Relaxed structures: MgHfNi4

In MgHfNi4, every Hf atom was replaced by Sc, Ti or Zr. Each began in the structure of MgHfNi4, and the atoms and the lattice relaxed within its symmetry.

MgHfNi4 (F-43m), relaxed in LAK (VASP):
{"group": "F-43m", "cell": {"a": 6.871}, "sites": [["Hf", "4c", 0.25, 0.25, 0.25], ["Mg", "4a", 0, 0, 0], ["Ni", "16e", 0.1257, 0.1257, 0.6257]]}

MgHfNi4 (F-43m), relaxed in rMS-RPBEl (VASP):
{"group": "F-43m", "cell": {"a": 6.785}, "sites": [["Hf", "4c", 0.25, 0.25, 0.25], ["Mg", "4a", 0, 0, 0], ["Ni", "16e", 0.1255, 0.1255, 0.6255]]}

MgHfNi4 (F-43m), relaxed in vdW-DF-C09 (SIESTA):
{"group": "F-43m", "cell": {"a": 6.75}, "sites": [["Hf", "4c", 0.25, 0.25, 0.25], ["Mg", "4a", 0, 0, 0], ["Ni", "16e", 0.1257, 0.1257, 0.6257]]}

MgScNi4 (F-43m), relaxed in LDA (VASP):
{"group": "F-43m", "cell": {"a": 6.684}, "sites": [["Mg", "4a", 0, 0, 0], ["Ni", "16e", 0.1256, 0.1256, 0.6256], ["Sc", "4c", 0.25, 0.25, 0.25]]}

MgScNi4 (F-43m), relaxed in LAK (VASP):
{"group": "F-43m", "cell": {"a": 6.89}, "sites": [["Mg", "4a", 0, 0, 0], ["Ni", "16e", 0.1257, 0.1257, 0.6257], ["Sc", "4c", 0.25, 0.25, 0.25]]}

MgScNi4 (F-43m), relaxed in rMS-RPBEl (VASP):
{"group": "F-43m", "cell": {"a": 6.817}, "sites": [["Mg", "4a", 0, 0, 0], ["Ni", "16e", 0.1256, 0.1256, 0.6256], ["Sc", "4c", 0.25, 0.25, 0.25]]}

MgScNi4 (F-43m), relaxed in HSE06 (our DFT code):
{"group": "F-43m", "cell": {"a": 6.795}, "sites": [["Mg", "4a", 0, 0, 0], ["Ni", "16e", 0.1256, 0.1256, 0.6256], ["Sc", "4c", 0.25, 0.25, 0.25]]}

MgScNi4 (F-43m), relaxed in vdW-DF-C09 (SIESTA):
{"group": "F-43m", "cell": {"a": 6.753}, "sites": [["Mg", "4a", 0, 0, 0], ["Ni", "16e", 0.1256, 0.1256, 0.6256], ["Sc", "4c", 0.25, 0.25, 0.25]]}

MgTiNi4 (F-43m), relaxed in LAK (VASP):
{"group": "F-43m", "cell": {"a": 6.764}, "sites": [["Mg", "4a", 0, 0, 0], ["Ni", "16e", 0.1252, 0.1252, 0.6252], ["Ti", "4c", 0.25, 0.25, 0.25]]}

MgTiNi4 (F-43m), relaxed in rMS-RPBEl (VASP):
{"group": "F-43m", "cell": {"a": 6.693}, "sites": [["Mg", "4a", 0, 0, 0], ["Ni", "16e", 0.1252, 0.1252, 0.6252], ["Ti", "4c", 0.25, 0.25, 0.25]]}

MgTiNi4 (F-43m), relaxed in vdW-DF-C09 (SIESTA):
{"group": "F-43m", "cell": {"a": 6.649}, "sites": [["Mg", "4a", 0, 0, 0], ["Ni", "16e", 0.1252, 0.1252, 0.6252], ["Ti", "4c", 0.25, 0.25, 0.25]]}

MgZrNi4 (F-43m), relaxed in LAK (VASP):
{"group": "F-43m", "cell": {"a": 6.908}, "sites": [["Mg", "4a", 0, 0, 0], ["Ni", "16e", 0.1258, 0.1258, 0.6258], ["Zr", "4c", 0.25, 0.25, 0.25]]}

MgZrNi4 (F-43m), relaxed in rMS-RPBEl (VASP):
{"group": "F-43m", "cell": {"a": 6.818}, "sites": [["Mg", "4a", 0, 0, 0], ["Ni", "16e", 0.1257, 0.1257, 0.6257], ["Zr", "4c", 0.25, 0.25, 0.25]]}

MgZrNi4 (F-43m), relaxed in vdW-DF-C09 (SIESTA):
{"group": "F-43m", "cell": {"a": 6.765}, "sites": [["Mg", "4a", 0, 0, 0], ["Ni", "16e", 0.1257, 0.1257, 0.6257], ["Zr", "4c", 0.25, 0.25, 0.25]]}

MgTiNi4 (F-43m), held on the lattice of MgHfNi4, relaxed in r2SCAN (our DFT code):
{"group": "F-43m", "cell": {"a": 6.777}, "sites": [["Mg", "4a", 0, 0, 0], ["Ni", "16e", 0.1252, 0.1252, 0.6252], ["Ti", "4c", 0.25, 0.25, 0.25]]}

MgTiNi4 (F-43m), held on the lattice of MgHfNi4, relaxed in PBEsol (our DFT code):
{"group": "F-43m", "cell": {"a": 6.754}, "sites": [["Mg", "4a", 0, 0, 0], ["Ni", "16e", 0.1252, 0.1252, 0.6252], ["Ti", "4c", 0.25, 0.25, 0.25]]}

MgTiNi4 (F-43m), held on the lattice of MgHfNi4, relaxed in LDA (VASP):
{"group": "F-43m", "cell": {"a": 6.681}, "sites": [["Mg", "4a", 0, 0, 0], ["Ni", "16e", 0.1252, 0.1252, 0.6252], ["Ti", "4c", 0.25, 0.25, 0.25]]}

MgTiNi4 (F-43m), held on the lattice of MgHfNi4, relaxed in LAK (VASP):
{"group": "F-43m", "cell": {"a": 6.871}, "sites": [["Mg", "4a", 0, 0, 0], ["Ni", "16e", 0.1252, 0.1252, 0.6252], ["Ti", "4c", 0.25, 0.25, 0.25]]}

MgTiNi4 (F-43m), held on the lattice of MgHfNi4, relaxed in rMS-RPBEl (VASP):
{"group": "F-43m", "cell": {"a": 6.785}, "sites": [["Mg", "4a", 0, 0, 0], ["Ni", "16e", 0.1251, 0.1251, 0.6251], ["Ti", "4c", 0.25, 0.25, 0.25]]}

MgTiNi4 (F-43m), held on the lattice of MgHfNi4, relaxed in HSE06 (our DFT code):
{"group": "F-43m", "cell": {"a": 6.784}, "sites": [["Mg", "4a", 0, 0, 0], ["Ni", "16e", 0.125, 0.125, 0.625], ["Ti", "4c", 0.25, 0.25, 0.25]]}

MgTiNi4 (F-43m), held on the lattice of MgHfNi4, relaxed in vdW-DF-C09 (SIESTA):
{"group": "F-43m", "cell": {"a": 6.749}, "sites": [["Mg", "4a", 0, 0, 0], ["Ni", "16e", 0.1252, 0.1252, 0.6252], ["Ti", "4c", 0.25, 0.25, 0.25]]}
